Relaxed structures: In5Al3N8

One point defect at a time was put into In5Al3N8: In-on-Al antisite (site 2 of 2); In vacancy (site 1 of 4); In vacancy (site 2 of 4). The perfect cell has 32 atoms. Its lattice was held, and the atoms relaxed.

In5Al3N8 (Pm), relaxed in HSE06:
{"group": "Pm", "cell": {"a": 5.393, "b": 6.727, "c": 5.878, "beta": 90.15}, "sites": [["Al", "1b", 0.9964, 0.5, 0.6725], ["Al", "2c", 0.5, 0.2567, 0.8331], ["In", "1a", 0.4979, 0, 0.3345], ["In", "1a", 0.997, 0, 0.6741], ["In", "1b", 0.4991, 0.5, 0.3488], ["In", "2c", 0.9996, 0.2586, 0.1542], ["N", "1a", 0.4025, 0, 0.6968], ["N", "1a", 0.8935, 0, 0.3277], ["N", "1b", 0.3572, 0.5, 0.6965], ["N", "1b", 0.8977, 0.5, 0.3671], ["N", "2c", 0.3969, 0.2536, 0.1389], ["N", "2c", 0.853, 0.2735, 0.8148]]}

In5Al3N8 (Pm), relaxed in PBEsol:
{"group": "Pm", "cell": {"a": 5.407, "b": 6.728, "c": 5.883, "beta": 90.2}, "sites": [["Al", "1b", 0.9978, 0.5, 0.6727], ["Al", "2c", 0.5001, 0.2567, 0.8324], ["In", "1a", 0.4973, 0, 0.3351], ["In", "1a", 0.998, 0, 0.6747], ["In", "1b", 0.4992, 0.5, 0.3489], ["In", "2c", 0.9995, 0.2586, 0.1541], ["N", "1a", 0.4029, 0, 0.6976], ["N", "1a", 0.8925, 0, 0.3282], ["N", "1b", 0.3574, 0.5, 0.697], ["N", "1b", 0.8972, 0.5, 0.3674], ["N", "2c", 0.3964, 0.2536, 0.1384], ["N", "2c", 0.8527, 0.2736, 0.8143]]}

A neutral In-on-Al antisite (site 2 of 2) in In5Al3N8 (Pm), 32-atom cell, relaxed in HSE06:
32
Lattice="-5.3856 0 -5.8708 5.4011 0 -5.8853 5.3934 -6.7266 -0.0073" pbc="T T T"
N 4.819 -6.7 -9.81
In 2.639 -3.363 -9.742
Al 0.001 -3.363 -7.805
In 5.404 -3.363 -7.798
In 0.003 -0.017 -7.79
N 7.562 -6.712 -7.678
N 1.95 -3.363 -7.66
N -3.225 -0.015 -7.663
N -0.755 -1.838 -6.985
N 4.535 -5.044 -6.867
Al 8.146 -5.013 -6.877
Al -2.641 -1.713 -6.862
N 4.535 -1.683 -6.867
Al 2.666 -5.033 -6.845
Al 2.666 -1.693 -6.845
N 7.532 -5.039 -5.096
N -3.255 -1.687 -5.082
In -0.004 -5.004 -4.999
N 2.126 -5.026 -5.048
In -0.004 -1.723 -4.999
N 2.126 -1.701 -5.048
In 5.403 -5.028 -4.942
In 5.403 -1.699 -4.942
In 8.081 -6.724 -3.918
N -0.647 -3.363 -3.886
In 2.75 -3.363 -3.874
In -2.705 -0.003 -3.903
N -0.583 -0.026 -3.924
N 4.894 -3.363 -3.74
In 5.389 -6.71 -1.919
N 2.134 -3.363 -1.803
N 4.63 -4.889 -1.114

A neutral In-on-Al antisite (site 2 of 2) in In5Al3N8 (Pm), 32-atom cell, relaxed in PBEsol:
32
Lattice="-5.3968 0 -5.8736 5.4171 0 -5.8925 5.407 -6.7278 -0.0095" pbc="T T T"
N 4.83 -6.702 -9.817
In 2.647 -3.364 -9.748
Al 0.01 -3.364 -7.81
In 5.431 -3.364 -7.806
In 0.013 -0.015 -7.794
N 7.587 -6.714 -7.683
N 1.957 -3.364 -7.664
N -3.227 -0.014 -7.665
N -0.755 -1.838 -6.993
Al 2.673 -5.031 -6.857
N 4.546 -5.044 -6.877
Al 8.171 -5.018 -6.889
Al -2.643 -1.71 -6.87
Al 2.673 -1.697 -6.857
N 4.546 -1.684 -6.877
N 2.131 -5.027 -5.056
N 7.552 -5.041 -5.106
N -3.262 -1.687 -5.088
N 2.131 -1.701 -5.056
In -0.002 -5.006 -5.003
In -0.002 -1.722 -5.003
In 5.419 -5.028 -4.95
In 5.419 -1.7 -4.95
In 8.1 -6.725 -3.921
N -0.652 -3.364 -3.887
In 2.759 -3.364 -3.878
In -2.713 -0.003 -3.902
N -0.588 -0.026 -3.925
N 4.906 -3.364 -3.743
In 5.41 -6.713 -1.921
N 2.147 -3.364 -1.803
N 4.642 -4.89 -1.12

A neutral In-on-Al antisite (site 2 of 2) in In5Al3N8 (Pm), 32-atom cell, relaxed in r2SCAN:
32
Lattice="-5.3941 0 -5.8889 5.413 0 -5.9065 5.4035 -6.7353 -0.0088" pbc="T T T"
N 4.83 -6.71 -9.841
In 2.641 -3.368 -9.771
Al 0.006 -3.368 -7.829
In 5.421 -3.368 -7.826
In 0.007 -0.016 -7.813
N 7.584 -6.72 -7.699
N 1.953 -3.368 -7.679
N -3.223 -0.015 -7.681
N -0.757 -1.844 -7.012
Al 2.671 -5.038 -6.87
N 4.539 -5.049 -6.892
Al 8.166 -5.02 -6.904
Al -2.641 -1.715 -6.887
Al 2.671 -1.697 -6.87
N 4.539 -1.687 -6.892
N 2.132 -5.032 -5.072
N 7.551 -5.045 -5.124
N -3.256 -1.69 -5.106
N 2.132 -1.703 -5.072
In -0.005 -5.011 -5.018
In 5.414 -5.033 -4.962
In -0.005 -1.724 -5.018
In 5.414 -1.703 -4.962
In 8.093 -6.732 -3.93
N -0.65 -3.368 -3.896
In 2.756 -3.368 -3.887
In -2.714 -0.003 -3.913
N -0.583 -0.025 -3.935
N 4.909 -3.368 -3.746
In 5.401 -6.719 -1.925
N 2.145 -3.368 -1.806
N 4.637 -4.891 -1.123

A neutral In vacancy (site 1 of 4) in In5Al3N8 (Pm), 32-atom cell, spin-polarized, relaxed in HSE06:
31
Lattice="-5.3856 0 -5.8708 5.4011 0 -5.8853 5.3934 -6.7266 -0.0073" pbc="T T T"
N -0.594 0 -9.834
In 2.747 -3.324 -9.669
Al 0.008 -3.362 -7.802
Al 5.402 -3.364 -7.81
In 0.032 0 -7.833
N 1.952 -3.37 -7.659
N -3.237 0 -7.681
N 2.152 0 -7.345
Al 2.744 -5.04 -6.952
N 4.633 -4.9 -7.005
N 4.616 -1.857 -6.962
N -0.76 -1.827 -6.998
Al -2.65 -1.686 -6.944
Al 8.127 -4.924 -6.804
Al 2.733 -1.802 -6.797
N 2.126 -4.881 -5.188
N -3.267 -1.846 -5.18
In 0.009 -5.013 -4.963
In 5.344 -5.016 -4.971
N 7.529 -4.968 -5.036
N 2.135 -1.758 -5.029
In -0.049 -1.71 -4.964
In 5.403 -1.714 -4.97
N -0.605 0 -3.978
In 2.637 0 -3.937
In 2.74 -3.402 -3.79
N -0.518 -3.374 -3.721
N 4.875 -3.353 -3.728
In -0.112 0 -1.979
N 1.944 -3.357 -1.781
N 4.609 -4.87 -1.084

A neutral In vacancy (site 1 of 4) in In5Al3N8 (Pm), 32-atom cell, spin-polarized, relaxed in PBEsol:
31
Lattice="-5.3968 0 -5.8736 5.4171 0 -5.8925 5.407 -6.7278 -0.0095" pbc="T T T"
N -0.615 0 -9.838
In 2.739 -3.303 -9.691
Al 0.008 -3.363 -7.813
Al 5.415 -3.364 -7.822
In 0.08 0 -7.847
N 1.949 -3.366 -7.67
N -3.271 0 -7.686
N 2.172 0 -7.37
N 4.632 -4.906 -7.032
N 4.622 -1.862 -6.96
N -0.775 -1.821 -7.023
Al 2.731 -5.036 -6.936
Al -2.676 -1.692 -6.927
Al 8.133 -4.953 -6.832
Al 2.726 -1.775 -6.822
N 2.161 -4.939 -5.162
N -3.246 -1.789 -5.152
In 0.059 -5.025 -4.958
In 5.35 -4.969 -5.017
N 7.524 -4.973 -5.046
In -0.057 -1.759 -5.008
N 2.117 -1.755 -5.036
In 5.466 -1.703 -4.968
N -0.456 0 -3.977
In 2.639 0 -3.932
In 2.729 -3.425 -3.807
N -0.535 -3.381 -3.727
N 4.872 -3.347 -3.736
In -0.109 0 -1.915
N 1.939 -3.362 -1.787
N 4.612 -4.866 -1.077

A neutral In vacancy (site 1 of 4) in In5Al3N8 (Pm), 32-atom cell, spin-polarized, relaxed in r2SCAN:
31
Lattice="-5.3941 0 -5.8889 5.413 0 -5.9065 5.4035 -6.7353 -0.0088" pbc="T T T"
N -0.606 0 -9.866
In 2.745 -3.322 -9.705
In 0.058 0 -7.868
Al 0.01 -3.366 -7.829
Al 5.413 -3.37 -7.838
N 1.951 -3.375 -7.681
N -3.256 0 -7.705
N 2.176 0 -7.383
Al 2.742 -5.048 -6.966
N 4.634 -4.907 -7.044
N 4.621 -1.87 -6.98
N -0.769 -1.828 -7.035
Al -2.662 -1.687 -6.957
Al 8.137 -4.94 -6.836
Al 2.734 -1.795 -6.827
N 2.157 -4.919 -5.192
N -3.246 -1.816 -5.183
N 7.529 -4.976 -5.064
N 2.125 -1.76 -5.055
In 0.038 -5.026 -4.975
In 5.342 -4.997 -5.011
In -0.061 -1.738 -5.002
In 5.442 -1.71 -4.984
N -0.547 0 -3.987
In 2.634 0 -3.949
In 2.735 -3.414 -3.807
N -0.52 -3.383 -3.728
N 4.883 -3.353 -3.737
In -0.119 0 -1.949
N 1.942 -3.361 -1.783
N 4.612 -4.866 -1.083

A neutral In vacancy (site 2 of 4) in In5Al3N8 (Pm), 32-atom cell, spin-polarized, relaxed in HSE06:
31
Lattice="-5.3856 0 -5.8708 5.4011 0 -5.8853 5.3934 -6.7266 -0.0073" pbc="T T T"
N 4.792 -6.669 -9.807
In 2.696 -3.318 -9.753
N 4.808 -3.485 -9.496
In 5.414 -6.697 -7.774
Al 0.01 -3.404 -7.809
N 7.587 -6.723 -7.693
N 1.935 -3.356 -7.679
Al 5.394 -3.347 -7.721
N 2.164 -6.709 -7.644
N -0.856 -1.836 -7.155
Al 2.705 -4.99 -6.859
Al 8.104 -5.003 -6.866
N 4.606 -4.88 -6.95
N 4.599 -1.826 -6.945
Al -2.743 -1.705 -6.852
Al 2.699 -1.717 -6.921
N 2.158 -5.028 -5.06
N 7.533 -4.996 -5.078
N -3.293 -1.688 -5.07
N 2.352 -1.701 -5.062
In 0.028 -4.963 -4.997
In 5.387 -5.043 -4.943
In 5.353 -1.698 -4.936
N -0.477 -0.103 -3.99
In -2.58 -0.031 -3.953
In 8.019 -6.684 -3.896
In 2.657 -3.39 -3.802
N 4.823 -3.358 -3.717
In -0.028 -0.016 -1.961
N 1.916 -3.358 -1.767
N 4.603 -4.89 -1.091

A neutral In vacancy (site 2 of 4) in In5Al3N8 (Pm), 32-atom cell, spin-polarized, relaxed in PBEsol:
31
Lattice="-5.3968 0 -5.8736 5.4171 0 -5.8925 5.407 -6.7278 -0.0095" pbc="T T T"
N 2.108 -1.701 -10.972
N 4.836 -6.673 -9.824
In 2.751 -3.317 -9.755
Al 0.018 -3.392 -7.808
Al 5.42 -3.359 -7.765
In 0.017 -0.006 -7.758
N 2.181 -6.717 -7.655
N 1.949 -3.365 -7.688
N 2.2 -0.001 -7.687
N -0.845 -1.846 -7.159
N 4.622 -4.893 -6.968
N 4.609 -1.842 -6.965
Al 2.714 -4.994 -6.879
Al 8.131 -5.009 -6.889
Al -2.711 -1.722 -6.865
Al 2.694 -1.726 -6.906
N 2.161 -5.027 -5.075
N 7.568 -5.001 -5.086
N 2.335 -1.692 -5.062
In 5.43 -5.021 -4.984
In 0.022 -4.921 -4.988
In 5.354 -1.721 -4.949
In 8.068 -6.701 -3.907
In -2.671 -0.03 -3.945
N -0.555 -0.006 -3.931
In 2.646 -3.368 -3.82
N 4.829 -3.389 -3.726
N -0.568 -3.434 -3.637
In -0.004 -0.03 -1.909
N 1.929 -3.372 -1.767
N 4.62 -4.901 -1.099

A neutral In vacancy (site 2 of 4) in In5Al3N8 (Pm), 32-atom cell, spin-polarized, relaxed in r2SCAN:
31
Lattice="-5.3941 0 -5.8889 5.413 0 -5.9065 5.4035 -6.7353 -0.0088" pbc="T T T"
N 4.814 -6.676 -9.841
In 2.725 -3.321 -9.783
N 4.84 -3.458 -9.54
In 5.422 -6.722 -7.793
Al 0.014 -3.405 -7.831
Al 5.41 -3.354 -7.765
N 2.179 -6.722 -7.666
N 7.609 -6.734 -7.715
N 1.941 -3.366 -7.703
N -0.851 -1.849 -7.17
N 4.615 -4.885 -6.984
N 4.602 -1.841 -6.975
Al 2.714 -4.998 -6.889
Al 8.124 -5.011 -6.897
Al -2.729 -1.716 -6.874
Al 2.697 -1.725 -6.934
N 2.168 -5.035 -5.088
N 7.557 -5.002 -5.104
N -3.302 -1.696 -5.094
N 2.34 -1.699 -5.084
In 5.408 -5.036 -4.981
In 0.026 -4.948 -5.01
In 5.354 -1.71 -4.956
N -0.5 -0.067 -3.978
In -2.62 -0.033 -3.961
In 8.039 -6.7 -3.914
In 2.646 -3.383 -3.821
N 4.829 -3.376 -3.725
In -0.018 -0.025 -1.939
N 1.922 -3.367 -1.767
N 4.612 -4.899 -1.102
